Relaxed structures from a DFT study of interstitial Al in Pb2ZrTiO6 (R3m)

They can include metastable forms and reference structures, such as a clean host or a free molecule. Learned potentials proposed many of the starting structures, and made any amorphous part.

A periodic cell (AlO36Pb12Ti6Zr6, charge +3), relaxed in r2SCAN:
61
Lattice="5.7339 -6.621 -4.7477 -2.867 8.2762 -4.7477 5.7339 6.621 4.7477" pbc="T T T"
O 4.22 2.409 -7.604
Al 1.394 4.101 -6.444
Ti 2.95 1.598 -6.287
O 2.663 3.334 -5.377
O 1.38 5.603 -5.389
O 4.261 0.813 -5.264
O 7.144 5.682 -5.339
O 4.341 5.783 -5.289
O 5.668 -1.733 -5.167
Pb 3.077 -1.598 -4.857
Pb 5.805 3.484 -4.881
Zr 5.79 0.102 -3.893
Zr 2.873 4.948 -3.92
Zr 8.588 5.072 -3.882
Pb 6.288 -2.977 -2.915
O 4.204 -0.832 -2.859
O 4.283 3.981 -2.892
O 7.007 4.164 -2.883
O 2.736 6.683 -2.9
O 8.438 6.801 -2.867
O 4.175 8.991 -2.896
O 7.231 -0.913 -2.839
O 5.675 1.768 -2.823
O 1.294 4.095 -2.798
O 1.486 9.021 -2.8
O 7.146 9.23 -2.732
Pb 8.731 1.743 -2.515
Pb 3.09 1.76 -2.54
Pb 0.219 6.683 -2.514
Pb 5.827 6.703 -2.451
Ti 2.841 -1.59 -1.531
Ti 8.685 -1.629 -1.504
Ti 0.062 3.336 -1.484
Ti 5.767 3.345 -1.547
Ti 2.888 8.313 -1.52
O 10.012 2.439 -0.563
O 4.274 2.489 -0.574
O 5.584 4.983 -0.588
O 1.441 7.41 -0.574
O 2.896 -0.063 -0.502
O 8.633 -0.041 -0.527
O 7.131 2.541 -0.541
O 7.199 7.373 -0.539
O 4.288 7.458 -0.518
O 2.918 9.892 -0.486
O 4.273 12.433 -0.537
O 1.339 2.439 -0.449
Pb 3.113 5.066 -0.203
Pb 5.782 -0.075 -0.102
Pb 0.068 0.199 -0.095
Pb 5.404 9.777 0.159
Zr 8.498 1.631 0.709
Zr 2.953 1.619 0.841
Zr 5.836 6.578 0.854
O 2.806 3.399 1.854
O 7.242 5.562 1.89
O 4.265 5.673 1.884
O 5.608 8.329 1.902
O 4.264 10.655 1.937
O 8.72 3.237 2.023
Pb 5.806 3.403 2.284

A periodic cell (AlO36Pb12Ti6Zr6, charge +1), relaxed in r2SCAN:
61
Lattice="5.7339 -6.621 -4.7477 -2.867 8.2762 -4.7477 5.7339 6.621 4.7477" pbc="T T T"
O 4.313 2.407 -7.623
O 1.587 2.554 -7.496
Ti 2.832 1.659 -6.211
Ti 5.757 6.645 -5.821
O 5.876 -1.718 -5.341
O 4.353 0.822 -5.276
O 3.044 3.32 -5.294
O 1.401 5.745 -5.273
O 4.278 5.752 -5.256
O 7.082 5.745 -5.01
Pb 5.734 3.298 -4.796
Zr 5.758 -0.03 -3.899
Zr 2.815 4.984 -3.922
Zr 8.661 4.997 -3.815
O 3.216 6.951 -3.091
O 1.391 3.671 -3.043
O 5.813 1.73 -2.899
O 4.517 4.189 -2.89
O 1.517 9.05 -2.867
O 4.282 -0.896 -2.831
O 8.678 6.734 -2.763
O 7.316 -0.868 -2.729
O 7.246 3.993 -2.749
O 4.217 9.348 -2.718
Pb 2.756 1.617 -2.595
Pb 5.835 -3.387 -2.455
Pb 8.486 1.861 -2.506
Pb 5.617 6.577 -2.482
Pb -0.156 6.89 -2.546
Ti 2.898 8.386 -1.568
Ti 2.919 -1.623 -1.501
Ti -0.048 3.241 -1.543
Ti 5.737 3.329 -1.503
Pb 2.485 5.223 -1.207
O 1.397 2.358 -0.586
O 4.32 2.509 -0.577
O 1.499 7.38 -0.641
O 4.304 7.416 -0.598
O 2.871 -0.031 -0.496
O 7.154 2.433 -0.52
O 10.022 2.497 -0.515
O 5.848 4.951 -0.516
O 2.844 9.923 -0.483
O 4.284 12.458 -0.541
O 7.219 7.543 -0.395
O 8.509 -0.056 -0.21
Pb 0.149 0.087 -0.07
Pb 5.815 0.114 -0.146
Pb 8.521 5.037 -0.063
Pb 5.716 9.838 -0.086
Zr 2.947 1.71 0.789
Zr 8.67 1.727 0.925
Zr 5.653 6.585 0.885
Al 2.925 4.925 1.19
O 8.495 3.514 1.878
O 7.266 5.863 1.914
O 5.551 8.261 1.944
O 4.43 10.68 1.908
O 2.818 3.38 2.006
O 4.236 5.646 2.111
Pb 5.97 3.277 2.299

A periodic cell (AlO36Pb12Ti6Zr6, charge +2, atomic moments summing to 0.7 μB), relaxed in r2SCAN:
61
Lattice="5.7339 -6.621 -4.7477 -2.867 8.2762 -4.7477 5.7339 6.621 4.7477" pbc="T T T"
O 4.323 2.388 -7.628
O 1.602 2.559 -7.512
Ti 2.831 1.643 -6.225
Ti 5.777 6.661 -5.848
O 5.863 -1.717 -5.312
O 4.347 0.816 -5.279
O 3.06 3.319 -5.323
O 1.402 5.712 -5.319
O 4.266 5.804 -5.307
O 7.076 5.751 -5.014
Pb 5.753 3.273 -4.796
Zr 2.853 4.936 -4.049
Zr 5.739 -0.023 -3.898
Zr 8.644 5.001 -3.811
O 1.421 3.848 -2.96
O 3.107 6.807 -2.991
O 5.819 1.733 -2.881
O 4.482 4.2 -2.872
O 1.532 9.042 -2.86
O 4.289 -0.926 -2.833
O 7.37 -0.865 -2.835
O 8.673 6.738 -2.768
O 7.222 4.001 -2.749
O 4.211 9.246 -2.748
Pb 5.829 -3.368 -2.553
Pb -0.172 6.89 -2.561
Pb 2.743 1.613 -2.542
Pb 8.44 1.844 -2.489
Pb 5.601 6.551 -2.449
Ti 2.92 -1.633 -1.503
Ti -0.073 3.25 -1.51
Ti 5.727 3.328 -1.486
Ti 2.891 8.389 -1.521
Pb 2.435 5.238 -1.231
O 4.318 2.5 -0.565
O 1.485 7.395 -0.623
O 2.886 -0.025 -0.513
O 1.386 2.372 -0.547
O 7.133 2.425 -0.507
O 10.015 2.505 -0.496
O 5.816 4.959 -0.5
O 4.297 7.439 -0.546
O 2.861 9.931 -0.473
O 4.285 12.451 -0.528
O 7.217 7.528 -0.426
O 8.523 -0.031 -0.267
Pb 0.142 0.083 -0.076
Pb 5.799 0.118 -0.09
Pb 8.532 5.027 -0.061
Pb 5.682 9.885 -0.054
Zr 2.947 1.692 0.802
Zr 8.664 1.705 0.935
Zr 5.696 6.621 0.876
Al 3.007 4.916 1.183
O 8.459 3.486 1.885
O 7.287 5.86 1.909
O 5.677 8.317 1.932
O 4.417 10.67 1.912
O 2.853 3.388 1.985
O 4.282 5.659 2.103
Pb 5.976 3.299 2.3

A periodic cell (AlO36Pb12Ti6Zr6, charge +1), relaxed in r2SCAN:
61
Lattice="5.7339 -6.621 -4.7477 -2.867 8.2762 -4.7477 5.7339 6.621 4.7477" pbc="T T T"
O 4.219 2.368 -7.611
Ti 2.908 1.727 -6.283
Pb 3.281 -1.412 -5.462
O 5.674 -1.629 -5.32
O 2.823 3.31 -5.307
O 1.373 5.725 -5.345
O 4.266 5.837 -5.297
O 4.21 0.795 -5.221
Pb 5.901 3.295 -5.027
O 7.043 6.304 -4.975
Pb 0.128 3.415 -4.945
Zr 8.616 4.96 -4.011
Zr 5.792 0.034 -3.911
Zr 2.945 4.959 -3.915
O 7.172 -1.002 -2.885
O 7.036 4.036 -2.907
O 1.274 4.15 -2.903
O 2.685 6.682 -2.88
O 7.228 8.928 -2.893
O 4.244 -0.875 -2.804
O 4.289 8.915 -2.807
O 1.505 9.11 -2.799
O 5.698 1.694 -2.73
O 4.321 4.102 -2.723
O 8.524 6.563 -2.679
Pb 8.808 1.862 -2.642
Pb 0.268 6.638 -2.58
Pb 5.999 6.708 -2.64
Pb 5.884 -3.088 -2.516
Pb 3.077 1.611 -2.536
Pb 2.304 11.278 -2.154
Ti 2.928 -1.651 -1.57
Ti 5.715 3.298 -1.637
Ti 8.596 -1.439 -1.485
Ti 0.082 3.306 -1.546
Ti 3.055 8.174 -1.49
O 2.798 -0.002 -0.61
O 8.299 0.161 -0.603
O 4.263 2.439 -0.582
O 4.246 7.084 -0.592
O 10.089 2.448 -0.529
O 1.427 2.519 -0.548
O 1.405 7.507 -0.541
O 7.1 7.547 -0.539
O 4.306 12.491 -0.434
O 7.095 2.646 -0.321
O 5.823 4.822 -0.332
O 3.265 9.57 -0.247
Pb 5.818 0.109 -0.057
Pb 3.027 4.937 -0.07
Zr 2.843 1.634 0.796
Zr 8.715 1.654 0.804
Zr 5.764 6.713 0.806
Al 6.906 3.997 0.913
O 7.151 5.592 1.822
O 2.891 3.356 1.949
O 8.386 3.396 1.855
O 5.624 8.419 1.866
O 4.156 5.845 1.96
O 4.214 10.727 2.061
Pb 5.857 6.535 4.563

A periodic cell (AlO78Pb26Ti13Zr13, charge +3), relaxed in r2SCAN:
131
Lattice="11.4679 -3.3105 4.7477 8.6009 1.6552 -9.4954 2.867 8.2762 9.4954" pbc="T T T"
O 9.982 2.427 -7.604
Ti 8.643 1.649 -6.247
O 7.183 0.834 -5.315
O 10.054 0.818 -5.296
O 12.925 0.86 -5.29
O 15.803 0.862 -5.287
O 8.581 3.321 -5.323
Pb 11.592 3.306 -4.792
Zr 17.26 0.01 -3.857
Zr 8.7 4.928 -3.889
Zr 11.525 0.018 -3.842
O 15.715 -0.909 -2.892
O 18.743 -0.913 -2.862
O 5.625 1.836 -2.909
O 11.451 1.765 -2.854
O 7.112 4.076 -2.888
O 10.153 4.076 -2.853
O 12.846 4.098 -2.866
O 13.017 -0.87 -2.847
O 17.207 1.749 -2.841
Pb 8.768 1.664 -2.456
Pb 14.47 1.736 -2.537
Pb 11.603 6.648 -2.444
Ti 14.37 -1.666 -1.525
Ti 5.8 3.249 -1.539
Ti 17.226 3.345 -1.51
Ti 11.493 3.356 -1.501
O 2.857 0.007 -0.552
O 4.352 2.429 -0.564
O 10.053 2.494 -0.559
O 12.909 2.519 -0.563
O 15.761 2.474 -0.608
O 11.444 4.989 -0.573
O 12.949 7.425 -0.552
O 8.623 0.03 -0.545
O 14.405 -0.05 -0.548
O 7.163 2.517 -0.546
O 18.596 2.484 -0.489
O 17.173 4.942 -0.486
O 10.099 7.479 -0.539
Pb 17.327 0.131 -0.096
Pb 14.507 5.022 -0.078
Pb 0.066 0.005 -0.017
Pb 11.405 -0.019 -0.049
Pb 5.818 0.081 -0.039
Pb 8.697 5.041 -0.049
Zr 14.243 1.595 0.707
Zr 2.921 1.633 0.881
Zr 8.64 1.709 0.89
Zr 11.538 6.621 0.89
O 12.787 0.768 1.836
O 11.456 -1.551 1.908
O 4.382 0.759 1.92
O 7.084 0.836 1.883
O 10.105 0.773 1.913
O 2.803 3.41 1.899
O 8.603 3.441 1.887
O 20.069 3.413 1.867
Pb 17.822 3.674 1.857
O 13.013 5.619 1.871
O 7.242 5.729 1.851
O 18.732 5.734 1.854
O 9.969 5.765 1.872
O 15.692 5.784 1.869
O 11.521 8.359 1.903
O 15.789 0.969 1.994
O 14.477 3.248 1.991
Pb 8.687 -1.577 2.31
Pb 14.399 -1.623 2.329
Pb 5.838 3.356 2.303
Pb 11.511 3.352 2.329
Pb 8.669 8.307 2.29
Pb 14.42 8.392 2.322
Al 15.742 2.461 3.032
Ti 11.489 0.013 3.239
Ti 8.625 4.997 3.239
Ti 14.306 5.048 3.237
Ti 5.79 0.031 3.264
Ti 20.191 5.023 3.296
O 17.037 1.709 4.082
O 15.738 3.957 4.08
O 10.06 -0.802 4.197
O 12.945 -0.765 4.202
O 5.751 1.678 4.199
O 11.537 1.669 4.208
O 4.295 4.134 4.215
O 10.028 4.125 4.174
O 7.166 4.17 4.171
O 12.888 4.191 4.191
O 18.703 4.171 4.169
O 8.615 6.625 4.198
O 14.395 6.595 4.225
O 20.115 6.661 4.169
Pb 8.638 1.662 4.71
Pb 5.841 6.661 4.691
Pb 11.486 6.711 4.726
Pb 17.283 6.66 4.695
Pb 14.009 1.524 4.897
Zr 5.778 3.345 5.631
Zr 17.218 3.311 5.594
Zr 11.427 3.392 5.634
Zr 8.621 8.332 5.61
O 7.251 2.408 6.637
O 12.933 2.437 6.648
O 9.942 2.454 6.648
O 5.742 5.077 6.65
O 17.129 5.065 6.562
O 7.12 7.406 6.636
O 10.114 7.445 6.635
O 12.829 7.429 6.643
O 15.687 2.455 6.678
O 11.433 5.106 6.659
O 4.413 7.397 6.65
Pb 14.442 4.993 7.037
Pb 8.66 5.093 7.044
Pb 11.534 0.022 7.082
Ti 14.418 1.68 8.031
Ti 5.761 6.644 7.993
Ti 11.495 6.657 8.008
O 12.896 0.855 8.93
O 18.627 5.708 8.879
O 7.179 5.781 8.931
O 10.023 5.845 8.925
O 15.78 5.773 8.915
O 14.282 3.32 8.959
O 12.891 5.794 8.957
Pb 11.726 3.405 9.34
Zr 14.405 4.993 10.394
Zr 8.617 5.07 10.367
O 12.85 4.09 11.365
O 8.631 6.758 11.413

A periodic cell (AlO78Pb26Ti13Zr13, charge +1), relaxed in r2SCAN:
131
Lattice="11.4679 -3.3105 4.7477 8.6009 1.6552 -9.4954 2.867 8.2762 9.4954" pbc="T T T"
O 10.002 2.369 -7.556
Ti 8.64 1.69 -6.238
O 7.223 0.69 -5.284
O 10.027 0.708 -5.29
O 12.906 0.814 -5.29
O 15.752 0.762 -5.253
O 8.619 3.201 -5.166
Pb 11.507 3.378 -4.76
Zr 8.622 5.027 -3.976
Zr 11.521 0.013 -3.872
Zr 17.261 0.032 -3.85
O 11.39 1.766 -2.871
O 7.097 4.062 -2.867
O 12.975 -0.918 -2.82
O 15.706 -0.865 -2.821
O 18.719 -0.906 -2.783
O 17.153 1.716 -2.806
O 12.824 4.054 -2.833
O 5.831 1.672 -2.694
O 10.024 4.076 -2.743
Pb 8.796 1.846 -2.523
Pb 11.73 6.832 -2.547
Pb 14.525 1.671 -2.448
Ti 5.721 3.299 -1.644
Ti 14.401 -1.638 -1.47
Ti 11.574 3.286 -1.498
Ti 17.22 3.387 -1.52
Pb 9.097 5.318 -0.775
O 8.524 -0.004 -0.557
O 4.311 2.431 -0.561
O 18.616 2.368 -0.566
O 2.93 -0.038 -0.503
O 14.319 -0.008 -0.524
O 10.107 2.375 -0.541
O 12.917 2.438 -0.511
O 15.834 2.392 -0.512
O 11.424 4.934 -0.521
O 17.22 4.919 -0.482
O 10.046 7.392 -0.548
O 12.955 7.403 -0.527
O 7.176 2.626 -0.34
O 5.901 4.829 -0.34
Pb 17.298 0.235 -0.181
Pb 11.652 0.048 -0.06
Pb 5.752 0.149 -0.038
Pb 14.421 5.071 -0.037
Al 7.18 4.102 0.734
Zr 8.706 1.574 0.842
Zr 2.841 1.667 0.847
Zr 14.384 1.707 0.893
Zr 11.514 6.637 0.904
O 8.463 3.397 1.807
O 7.201 5.57 1.812
O 11.452 -1.557 1.915
O 7.172 0.666 1.93
O 12.887 0.706 1.911
O 4.427 0.857 1.92
O 2.97 3.379 1.917
O 14.314 3.404 1.905
O 13.018 5.716 1.914
O 15.767 5.672 1.906
O 18.719 5.69 1.894
O 11.445 8.371 1.88
O 15.851 0.739 1.959
O 10.138 0.762 1.967
O 20.062 3.301 2.033
O 10.046 5.732 1.999
Pb 17.32 3.559 2.243
Pb 8.736 -1.525 2.319
Pb 14.343 -1.53 2.318
Pb 11.547 3.476 2.276
Pb 8.737 8.291 2.304
Pb 14.385 8.36 2.333
Pb 5.318 3.115 2.459
Ti 5.805 -0.042 3.243
Ti 8.612 4.978 3.218
Ti 14.378 4.989 3.246
Ti 20.079 5.075 3.208
Ti 11.509 0.055 3.26
O 12.903 -0.895 4.221
O 10.064 -0.849 4.231
O 5.707 1.631 4.221
O 11.538 1.623 4.241
O 10.001 4.014 4.178
O 15.776 4.026 4.193
O 4.259 4.069 4.24
O 12.938 4.099 4.214
O 18.626 4.193 4.206
O 8.498 6.601 4.159
O 14.388 6.59 4.223
O 20.118 6.616 4.239
O 7.232 4.1 4.297
Pb 11.48 -3.271 4.733
Pb 8.623 1.813 4.658
Pb 14.373 1.767 4.704
Pb 5.87 6.652 4.677
Pb 17.283 6.709 4.737
Pb 11.528 6.78 4.654
Zr 5.787 3.325 5.645
Zr 11.485 3.383 5.588
Zr 17.192 3.407 5.61
Zr 8.639 8.339 5.625
O 10.009 2.347 6.645
O 7.147 7.306 6.636
O 10.076 7.255 6.621
O 12.933 2.328 6.651
O 7.237 2.376 6.691
O 15.656 2.493 6.667
O 5.671 5.048 6.656
O 11.502 5.01 6.706
O 17.245 5.058 6.703
O 4.37 7.364 6.692
O 12.841 7.378 6.651
Pb 11.49 0.257 6.948
Pb 8.656 5.163 7.004
Pb 14.391 5.114 7.061
Ti 14.324 1.752 7.982
Ti 5.783 6.661 8.012
Ti 11.484 6.676 7.956
O 12.909 0.775 8.929
O 7.19 5.726 8.943
O 14.309 3.297 8.994
O 10.089 5.719 8.968
O 12.886 5.744 8.968
O 15.785 5.786 8.969
O 18.647 5.784 9.014
Pb 11.537 3.6 9.334
Zr 8.63 5.033 10.352
Zr 14.38 5.018 10.383
O 12.838 4.073 11.387
O 8.526 6.726 11.413

A periodic cell (AlO78Pb26Ti13Zr13, charge +2, atomic moments summing to 0.7 μB), relaxed in r2SCAN:
131
Lattice="11.4679 -3.3105 4.7477 8.6009 1.6552 -9.4954 2.867 8.2762 9.4954" pbc="T T T"
O 9.98 2.428 -7.608
Ti 8.598 1.684 -6.228
O 12.93 0.805 -5.324
O 15.766 0.818 -5.31
O 7.174 0.877 -5.275
O 10.071 0.874 -5.305
O 8.652 3.332 -5.281
Pb 11.422 3.364 -4.797
Zr 11.467 0.051 -3.865
Zr 8.587 5.001 -3.899
Zr 17.196 0.031 -3.823
O 11.522 1.812 -2.871
O 7.113 4.085 -2.865
O 10.091 4.094 -2.873
O 15.676 -0.864 -2.839
O 12.994 -0.826 -2.845
O 18.758 -0.806 -2.828
O 5.715 1.783 -2.834
O 17.083 1.761 -2.831
O 12.777 4.198 -2.84
Pb 8.622 1.812 -2.459
Pb 14.328 1.584 -2.449
Pb 11.606 6.509 -2.425
Ti 14.322 -1.653 -1.476
Ti 5.737 3.328 -1.473
Ti 11.49 3.32 -1.495
Ti 17.143 3.271 -1.53
O 2.904 0.01 -0.553
O 14.367 0.031 -0.565
O 10.033 2.507 -0.562
O 18.625 2.47 -0.594
O 12.884 7.488 -0.566
O 8.575 0.01 -0.535
O 4.295 2.533 -0.544
O 7.172 2.505 -0.549
O 12.893 2.509 -0.543
O 15.756 2.532 -0.543
O 11.485 4.989 -0.543
O 9.997 7.448 -0.345
Pb 5.735 0.017 -0.023
Pb 11.469 0 -0.042
Pb 17.209 0.032 -0.018
Pb 8.617 4.969 -0.009
Pb 14.36 4.97 -0.045
Zr 2.879 1.675 0.893
Zr 8.596 1.686 0.884
Zr 14.331 1.655 0.881
Zr 11.501 6.638 0.939
O 11.452 -1.56 1.885
O 7.12 0.746 1.898
O 12.834 0.736 1.858
O 4.41 0.768 1.874
O 10.111 0.764 1.87
O 15.888 0.852 1.898
O 2.846 3.416 1.896
O 8.579 3.427 1.887
O 14.372 3.422 1.862
O 10.035 5.673 1.93
O 15.791 5.7 1.878
O 18.831 5.737 1.914
O 7.292 5.794 1.899
O 13.091 5.787 1.854
O 11.506 8.391 1.936
O 20.116 3.41 2.015
Pb 11.487 3.347 2.177
Pb 14.287 -1.624 2.308
Pb 8.553 -1.494 2.308
Pb 17.076 3.271 2.328
Pb 5.705 3.363 2.324
Pb 14.308 8.327 2.311
Pb 8.554 8.288 2.384
Ti 11.462 -0.018 3.233
Ti 14.377 5.005 3.235
Ti 5.727 0.016 3.255
Ti 8.597 4.986 3.255
Ti 20.059 4.983 3.64
O 11.538 1.662 4.097
O 12.894 4.159 4.063
O 12.895 -0.858 4.179
O 10.027 -0.777 4.214
O 5.726 1.654 4.194
O 17.223 1.68 4.208
O 4.283 4.145 4.194
O 10.004 4.103 4.177
O 15.755 4.113 4.207
O 7.153 4.17 4.191
O 8.651 6.635 4.199
O 14.362 6.627 4.207
O 18.591 4.186 4.316
O 20.092 6.648 4.327
Pb 14.388 1.627 4.709
Pb 8.581 1.679 4.674
Pb 5.69 6.646 4.709
Pb 11.449 6.691 4.678
Pb 17.155 6.678 4.742
Pb 11.487 -3.263 4.75
Zr 11.515 3.303 5.394
Zr 5.735 3.302 5.616
Zr 17.178 3.327 5.688
Zr 8.607 8.328 5.655
O 10.007 2.258 6.48
O 11.657 5.139 6.46
O 7.269 2.483 6.624
O 13.008 2.494 6.589
O 5.701 5.075 6.629
O 7.138 7.339 6.648
O 10.123 7.392 6.617
O 4.431 7.47 6.622
O 15.704 2.376 6.653
O 17.17 5.078 6.688
O 12.814 7.518 6.657
Pb 8.377 5.156 6.946
Pb 11.473 0.012 7.027
Pb 14.281 5.002 7.017
Ti 14.319 1.688 8.013
Ti 5.703 6.666 8.017
Ti 11.496 6.745 7.956
Pb 11.079 3.563 8.229
O 10.085 5.733 8.829
O 12.887 0.868 8.936
O 8.716 3.313 8.862
O 14.377 3.345 8.928
O 7.17 5.774 8.934
O 12.907 5.803 8.895
O 18.629 5.785 8.964
O 15.765 5.855 8.981
Zr 8.646 4.96 10.334
Zr 14.334 4.984 10.349
Al 11.605 3.266 10.656
O 8.673 6.696 11.336
O 12.892 4.054 11.511

A periodic cell (AlO36Pb12Ti6Zr6, charge +3), relaxed in HSE06:
61
Lattice="5.7339 -6.621 -4.7477 -2.867 8.2762 -4.7477 5.7339 6.621 4.7477" pbc="T T T"
O 4.224 2.398 -7.616
Al 1.379 4.095 -6.463
Ti 2.947 1.587 -6.275
O 2.656 3.331 -5.402
O 1.368 5.596 -5.41
O 4.249 0.835 -5.263
O 7.148 5.709 -5.341
O 4.35 5.786 -5.308
O 5.669 -1.726 -5.196
Pb 3.082 -1.589 -4.818
Pb 5.803 3.479 -4.838
Zr 5.785 0.102 -3.881
Zr 2.856 4.939 -3.922
Zr 8.588 5.074 -3.876
Pb 6.323 -2.951 -2.864
O 4.198 -0.831 -2.878
O 4.279 3.989 -2.911
O 7.018 4.154 -2.889
O 2.726 6.669 -2.918
O 8.457 6.788 -2.857
O 4.173 8.984 -2.918
O 7.222 -0.91 -2.847
O 5.68 1.765 -2.829
O 1.293 4.077 -2.808
O 1.487 9.018 -2.816
O 7.147 9.229 -2.755
Pb 3.099 1.781 -2.516
Pb 8.747 1.755 -2.514
Pb 0.234 6.681 -2.497
Pb 5.817 6.707 -2.423
Ti 2.829 -1.584 -1.517
Ti 8.691 -1.621 -1.488
Ti 0.071 3.341 -1.454
Ti 5.768 3.336 -1.533
Ti 2.892 8.321 -1.504
O 9.999 2.445 -0.592
O 4.273 2.493 -0.58
O 7.124 2.535 -0.553
O 5.599 4.966 -0.593
O 1.436 7.423 -0.58
O 7.192 7.371 -0.551
O 4.265 12.446 -0.55
O 2.893 -0.074 -0.507
O 8.633 -0.04 -0.544
O 1.334 2.432 -0.466
O 4.271 7.439 -0.543
O 2.908 9.887 -0.509
Pb 3.109 5.063 -0.17
Pb 5.775 -0.077 -0.055
Pb 0.082 0.189 -0.055
Pb 5.437 9.788 0.18
Zr 8.494 1.627 0.717
Zr 2.954 1.618 0.852
Zr 5.831 6.572 0.857
O 2.806 3.388 1.852
O 7.239 5.581 1.894
O 4.257 5.68 1.871
O 5.614 8.324 1.882
O 4.272 10.656 1.907
O 8.71 3.236 2.005
Pb 5.818 3.396 2.313

A periodic cell (AlO36Pb12Ti6Zr6, charge +2, net moment 1 μB), relaxed in HSE06:
61
Lattice="5.7339 -6.621 -4.7477 -2.867 8.2762 -4.7477 5.7339 6.621 4.7477" pbc="T T T"
O 4.327 2.393 -7.651
O 1.599 2.541 -7.53
Ti 2.818 1.642 -6.213
Ti 5.793 6.658 -5.835
O 5.867 -1.718 -5.337
O 4.349 0.834 -5.294
O 3.03 3.319 -5.343
O 1.425 5.743 -5.327
O 4.297 5.799 -5.299
O 7.103 5.772 -5.032
Pb 5.747 3.277 -4.749
Zr 2.875 4.936 -4.034
Zr 5.731 -0.02 -3.894
Zr 8.641 4.999 -3.792
O 1.421 3.865 -2.976
O 3.094 6.794 -2.997
O 4.28 -0.927 -2.862
O 5.825 1.722 -2.891
O 4.469 4.171 -2.885
O 1.532 9.044 -2.873
O 7.344 -0.871 -2.84
O 7.214 4 -2.77
O 8.682 6.735 -2.775
O 4.21 9.23 -2.765
Pb 5.822 -3.358 -2.517
Pb 2.733 1.62 -2.515
Pb 8.419 1.849 -2.463
Pb -0.19 6.916 -2.544
Pb 5.595 6.559 -2.427
Ti 2.926 -1.638 -1.483
Ti -0.081 3.242 -1.494
Ti 5.724 3.334 -1.463
Ti 2.896 8.397 -1.507
Pb 2.409 5.248 -1.237
O 1.397 2.386 -0.574
O 4.323 2.498 -0.58
O 1.496 7.389 -0.64
O 4.298 7.438 -0.569
O 2.899 -0.028 -0.54
O 7.138 2.456 -0.516
O 10.03 2.505 -0.492
O 5.787 4.964 -0.527
O 2.864 9.925 -0.492
O 4.309 12.44 -0.528
O 7.221 7.521 -0.447
O 8.548 -0.031 -0.29
Pb 0.134 0.083 -0.025
Pb 5.796 0.093 -0.043
Pb 8.532 5.018 -0.01
Pb 5.695 9.9 -0.012
Zr 2.952 1.693 0.805
Zr 8.657 1.692 0.945
Zr 5.695 6.625 0.888
Al 2.981 4.922 1.171
O 8.489 3.468 1.893
O 7.266 5.827 1.892
O 5.681 8.315 1.924
O 4.413 10.66 1.911
O 2.859 3.384 1.961
O 4.27 5.664 2.071
Pb 5.992 3.304 2.322

A periodic cell (AlO36Pb12Ti6Zr6, charge +1), relaxed in HSE06:
61
Lattice="5.7339 -6.621 -4.7477 -2.867 8.2762 -4.7477 5.7339 6.621 4.7477" pbc="T T T"
O 4.211 2.375 -7.621
Ti 2.913 1.739 -6.269
Pb 3.298 -1.395 -5.45
O 1.364 5.733 -5.363
O 5.665 -1.64 -5.327
O 2.827 3.301 -5.309
O 4.268 5.838 -5.303
O 4.209 0.794 -5.244
Pb 5.927 3.323 -5.003
O 7.028 6.309 -4.997
Pb 0.122 3.417 -4.899
Zr 8.628 4.968 -4.009
Zr 5.79 0.036 -3.897
Zr 2.951 4.956 -3.902
O 7.16 -0.998 -2.885
O 7.037 4.036 -2.929
O 1.287 4.144 -2.909
O 2.691 6.676 -2.89
O 7.222 8.935 -2.896
O 4.237 -0.865 -2.825
O 4.285 8.912 -2.818
O 1.489 9.108 -2.82
O 5.695 1.701 -2.743
O 4.331 4.101 -2.739
O 8.524 6.566 -2.707
Pb 8.817 1.874 -2.62
Pb 6.014 6.718 -2.617
Pb 5.891 -3.072 -2.487
Pb 3.079 1.601 -2.504
Pb 0.297 6.646 -2.545
Pb 2.282 11.264 -2.139
Ti 2.928 -1.654 -1.561
Ti 5.706 3.295 -1.636
Ti 8.598 -1.421 -1.464
Ti 0.084 3.302 -1.531
Ti 3.074 8.17 -1.463
O 2.789 -0.013 -0.624
O 8.31 0.161 -0.604
O 4.257 2.438 -0.603
O 1.409 2.516 -0.558
O 4.261 7.096 -0.598
O 1.421 7.481 -0.551
O 10.087 2.449 -0.547
O 7.112 7.541 -0.549
O 4.303 12.478 -0.454
O 7.088 2.644 -0.337
O 5.819 4.818 -0.347
O 3.254 9.553 -0.263
Pb 0.111 -0.09 -0.141
Pb 5.816 0.101 -0.01
Pb 3.02 4.944 -0.024
Zr 2.834 1.627 0.796
Zr 8.711 1.657 0.811
Zr 5.766 6.71 0.813
Al 6.903 3.995 0.904
O 8.388 3.396 1.838
O 7.142 5.588 1.81
O 2.891 3.344 1.92
O 4.142 5.848 1.946
O 5.628 8.414 1.861
O 4.214 10.724 2.036
